Relaxed structures: TeO3

In TeO3, one Te atom in 8 was replaced by Be or Ca. All runs used one cell of 32 atoms, in which the atoms and the lattice relaxed.

Be substituting for Te in TeO3 (R-3c), 1 in 8, spin-polarized, relaxed in r2SCAN (our DFT code):
{"group": "R-3", "cell": {"a": 9.763, "c": 13.231}, "sites": [["Be", "3b", 0, 0, 0.5], ["O", "18f", 0.0011, 0.3212, 0.2477], ["O", "18f", 0.0018, 0.819, 0.2484], ["O", "18f", 0.0129, 0.8459, 0.9171], ["O", "18f", 0.0185, 0.1552, 0.4151], ["Te", "3a", 0, 0, 0], ["Te", "9d", 0, 0.5, 0.5], ["Te", "9e", 0, 0.5, 0]]}

Be substituting for Te in TeO3 (R-3c), 1 in 8, spin-polarized, relaxed in PBEsol (our DFT code):
{"group": "R-3", "cell": {"a": 9.817, "c": 13.209}, "sites": [["Be", "3b", 0, 0, 0.5], ["O", "18f", 0.0003, 0.6771, 0.7513], ["O", "18f", 0.0005, 0.8219, 0.2492], ["O", "18f", 0.0098, 0.843, 0.917], ["O", "18f", 0.021, 0.158, 0.4175], ["Te", "3a", 0, 0, 0], ["Te", "9d", 0, 0.5, 0.5], ["Te", "9e", 0, 0.5, 0]]}

Be substituting for Te in TeO3 (R-3c), 1 in 8, spin-polarized, relaxed in TM (VASP):
{"group": "R-3", "cell": {"a": 9.676, "c": 13.288}, "sites": [["Be", "3b", 0, 0, 0.5], ["O", "18f", 0.0006, 0.8254, 0.2492], ["O", "18f", 0.0025, 0.3287, 0.2464], ["O", "18f", 0.0066, 0.8391, 0.9175], ["O", "18f", 0.0127, 0.1547, 0.4155], ["Te", "3a", 0, 0, 0], ["Te", "9d", 0, 0.5, 0.5], ["Te", "9e", 0, 0.5, 0]]}

Ca substituting for Te in TeO3 (R-3c), 1 in 8, spin-polarized, relaxed in r2SCAN (our DFT code):
{"group": "R-3", "cell": {"a": 9.912, "c": 13.45}, "sites": [["Ca", "3b", 0, 0, 0.5], ["O", "18f", 0.0034, 0.82, 0.5985], ["O", "18f", 0.004, 0.3548, 0.9004], ["O", "18f", 0.0091, 0.1825, 0.7443], ["O", "18f", 0.0249, 0.8553, 0.9196], ["Te", "3a", 0, 0, 0], ["Te", "9d", 0, 0.5, 0.5], ["Te", "9e", 0, 0.5, 0]]}

Ca substituting for Te in TeO3 (R-3c), 1 in 8, spin-polarized, relaxed in PBEsol (our DFT code):
{"group": "R-3", "cell": {"a": 9.947, "c": 13.478}, "sites": [["Ca", "3b", 0, 0, 0.5], ["O", "18f", 0.0007, 0.3517, 0.8999], ["O", "18f", 0.0031, 0.8194, 0.5983], ["O", "18f", 0.01, 0.1798, 0.7442], ["O", "18f", 0.0215, 0.8517, 0.9198], ["Te", "3a", 0, 0, 0], ["Te", "9d", 0, 0.5, 0.5], ["Te", "9e", 0, 0.5, 0]]}

Ca substituting for Te in TeO3 (R-3c), 1 in 8, spin-polarized, relaxed in TM (VASP):
{"group": "R-3", "cell": {"a": 9.848, "c": 13.507}, "sites": [["Ca", "3b", 0, 0, 0.5], ["O", "18f", 0.0021, 0.6503, 0.1002], ["O", "18f", 0.0086, 0.8203, 0.5993], ["O", "18f", 0.0089, 0.1769, 0.7449], ["O", "18f", 0.0189, 0.8491, 0.9198], ["Te", "3a", 0, 0, 0], ["Te", "9d", 0, 0.5, 0.5], ["Te", "9e", 0, 0.5, 0]]}
